Relaxed structures: LaO

Films of LaO with (110) faces were cut to different thicknesses. Each has the bulk's composition, and bare surfaces. The in-plane lattice was held at the bulk's, and all atoms relaxed.

The (110) surface of LaO (Fm-3m), 3.6 Å film, relaxed in PBEsol (Quantum ESPRESSO):
4
Lattice="3.5973 0 0 0 5.0873 0 0 0 14.8002" pbc="T T F"
La 1.799 2.544 6.333
O 1.799 0 7.135
O 0 2.544 7.665
La 0 0 8.468
